Relaxed structures: Ca2MnNi3As4

In Ca2MnNi3As4, one Ca atom in 6 was replaced by Sc, Zr or La. All runs used one cell of 30 atoms, in which the atoms and the lattice relaxed.

Ca2MnNi3As4 (C222), spin-polarized, relaxed in r2SCAN:
{"group": "C222", "cell": {"a": 5.85, "b": 5.852, "c": 9.847}, "sites": [["As", "2c", 0, 0.5, 0.5], ["As", "2d", 0, 0, 0.5], ["As", "4k", 0.25, 0.25, 0.1424], ["Ca", "4k", 0.25, 0.25, 0.7406], ["Mn", "2a", 0, 0, 0], ["Ni", "2b", 0, 0.5, 0], ["Ni", "4k", 0.25, 0.25, 0.3831]]}

Sc substituting for Ca in Ca2MnNi3As4 (C222), 1 in 6, spin-polarized, relaxed in r2SCAN:
30
Lattice="4.1247 4.1192 0 -8.2437 4.1135 0 0 0 9.8104" pbc="T T T"
Mn -0.01 0.039 0.017
Ni -1.995 2.041 0.048
Ni 1.997 2.076 0.048
Mn -4.121 4.115 0.003
Mn 0.012 4.078 0.017
Ni -2.059 6.175 0.001
As -6.206 4.144 1.398
As -2.036 4.087 1.398
As 2.063 4.118 1.414
Ca -4.134 2.063 2.53
Ca -4.108 6.168 2.53
Sc 0.001 2.059 2.642
Ni -6.214 4.147 3.73
Ni -2.028 4.084 3.73
Ni 2.063 4.118 3.723
As -0.006 0.008 4.888
As -2.054 2.051 4.89
As 2.056 2.066 4.89
As -4.121 4.115 4.882
As 0.008 4.11 4.888
As -2.059 6.175 4.884
Ni 0.001 2.059 6.029
Ni -4.119 2.057 6.05
Ni -4.123 6.174 6.05
Ca -6.178 4.106 7.267
Ca -2.064 4.125 7.267
Ca 2.063 4.118 7.27
As 0.001 2.059 8.386
As -4.132 6.193 8.427
As 0.015 6.157 8.427

Sc substituting for Ca in Ca2MnNi3As4 (C222), 1 in 6, spin-polarized, relaxed in PBEsol:
30
Lattice="4.0649 4.0535 0 -8.1441 4.0678 0 0 0 9.7168" pbc="T T T"
Mn -0.012 0.038 0.024
Ni -1.993 2.019 0.034
Ni 1.989 2.039 0.034
Mn 0.007 4.02 0.024
Mn -4.074 4.063 0.007
Ni -2.042 6.09 0.004
As -2.013 4.037 1.345
As -6.136 4.089 1.345
As 2.03 4.056 1.359
Ca -4.079 2.04 2.483
Sc -0.002 2.029 2.528
Ca -4.069 6.086 2.483
Ni 2.03 4.056 3.647
Ni -2.007 4.029 3.653
Ni -6.142 4.098 3.653
As -0.007 0.009 4.841
As -2.029 2.025 4.848
As 2.025 2.033 4.848
As 0.002 4.05 4.841
As -4.074 4.063 4.834
As -2.042 6.09 4.839
Ni -4.071 2.035 6.042
Ni -0.002 2.029 6.028
Ni -4.077 6.091 6.042
Ca -6.104 4.059 7.227
Ca -2.045 4.067 7.227
Ca 2.03 4.056 7.228
As -0.002 2.029 8.356
As -4.089 6.117 8.39
As 0.005 6.062 8.39

Zr substituting for Ca in Ca2MnNi3As4 (C222), 1 in 6, spin-polarized, relaxed in r2SCAN:
30
Lattice="4.1379 4.1232 0 -8.2849 4.1325 0 0 0 9.7367" pbc="T T T"
Mn -0.007 0.06 0.027
Mn 0.004 4.067 0.027
Ni -1.975 2.047 0.074
Ni 1.972 2.079 0.074
As -2.053 4.102 1.38
As 2.067 4.125 1.398
As -6.235 4.157 1.38
Ca -4.159 2.078 2.502
Ca -4.129 6.181 2.502
Zr -0.002 2.063 2.698
Ni -2.035 4.091 3.7
Ni 2.067 4.125 3.69
Ni -6.253 4.168 3.7
As -0.007 0.005 4.846
As -4.144 4.129 4.835
As 0.004 4.121 4.846
As -2.075 6.191 4.842
As -2.07 2.059 4.855
As 2.067 2.067 4.855
Ni -0.002 2.063 5.948
Ni -4.141 2.068 5.992
Ni -4.147 6.191 5.992
Ca -6.206 4.117 7.211
Ca -2.082 4.142 7.211
Ca 2.067 4.125 7.22
As -0.002 2.063 8.306
As -4.162 6.223 8.372
As 0.012 6.159 8.372
Mn -4.144 4.129 9.732
Ni -2.075 6.191 9.729

Zr substituting for Ca in Ca2MnNi3As4 (C222), 1 in 6, spin-polarized, relaxed in PBEsol:
30
Lattice="4.0765 4.0491 0 -8.1692 4.0654 0 0 0 9.6556" pbc="T T T"
Mn -0.012 0.063 0.045
Ni -1.988 2.018 0.046
Ni 1.983 2.037 0.046
Mn 0.006 3.992 0.045
Mn -4.087 4.06 0.005
Ni -2.049 6.085 0.002
As -2.021 4.033 1.328
As -6.154 4.087 1.328
As 2.036 4.052 1.342
Ca -4.092 2.04 2.461
Zr -0.003 2.027 2.507
Ca -4.082 6.08 2.461
Ni -2.005 4.015 3.626
Ni -6.17 4.105 3.626
Ni 2.036 4.052 3.616
As -0.01 0.009 4.802
As -2.038 2.021 4.823
As 2.032 2.033 4.823
As 0.004 4.045 4.802
As -4.087 4.06 4.793
As -2.049 6.085 4.802
Ni -0.003 2.027 5.971
Ni -4.088 6.087 6.001
Ni -0.011 6.082 6.001
Ca -6.118 4.053 7.184
Ca -2.057 4.067 7.184
Ca 2.036 4.052 7.192
As -0.003 2.027 8.3
As 0.008 6.04 8.351
As -4.106 6.129 8.351

La substituting for Ca in Ca2MnNi3As4 (C222), 1 in 6, spin-polarized, relaxed in r2SCAN:
30
Lattice="4.1604 4.1636 0 -8.3209 4.1637 0 0 0 9.8311" pbc="T T T"
Ni -2.08 2.098 0.003
Ni -6.241 6.229 0.003
As -6.232 4.143 1.391
As -2.089 4.184 1.391
As 2.08 4.164 1.373
Ca -4.167 2.092 2.554
La 0 2.082 2.571
Ca -4.154 6.235 2.554
Ni -6.239 4.16 3.774
Ni -2.082 4.167 3.774
Ni 2.08 4.164 3.775
As -2.095 2.085 4.937
As -4.16 4.164 4.914
As -0.002 4.178 4.936
As -6.226 6.243 4.937
As -2.08 6.245 4.916
As -4.159 8.313 4.936
Ni 0 2.082 6.046
Ni -4.166 2.089 6.057
Ni -4.155 6.238 6.057
Ca -6.237 4.16 7.278
Ca -2.084 4.168 7.278
Ca 2.08 4.164 7.29
As -4.161 2.088 8.427
As 0 2.082 8.433
As -4.16 6.239 8.427
Mn -4.16 4.164 9.822
Mn -0.015 4.182 9.809
Ni -2.08 6.245 9.826
Mn -4.146 8.309 9.809

La substituting for Ca in Ca2MnNi3As4 (C222), 1 in 6, spin-polarized, relaxed in PBEsol:
30
Lattice="4.1025 4.1022 0 -8.217 4.1143 0 0 0 9.7265" pbc="T T T"
Ni -2.059 2.067 0
Ni -6.162 6.153 0
As -6.154 4.097 1.336
As -2.067 4.124 1.336
As 2.049 4.104 1.32
Ca -4.111 2.064 2.499
La -0.002 2.053 2.519
Ca -4.11 6.156 2.499
Ni -6.164 4.111 3.689
Ni -2.057 4.11 3.689
Ni 2.049 4.104 3.69
As -2.068 2.057 4.885
As -4.11 4.11 4.86
As -0.005 4.12 4.881
As -6.153 6.163 4.885
As -2.059 6.161 4.863
As -4.113 8.202 4.881
Ni -4.113 2.063 6.035
Ni -0.002 2.053 6.024
Ni -4.108 6.157 6.035
Ca -6.161 4.108 7.228
Ca -2.06 4.112 7.228
Ca 2.049 4.104 7.243
As -4.11 2.061 8.376
As -0.002 2.053 8.382
As -4.111 6.16 8.376
Mn -4.11 4.11 9.719
Mn -0.019 4.12 9.713
Ni -2.059 6.161 9.719
Mn -4.1 8.203 9.713
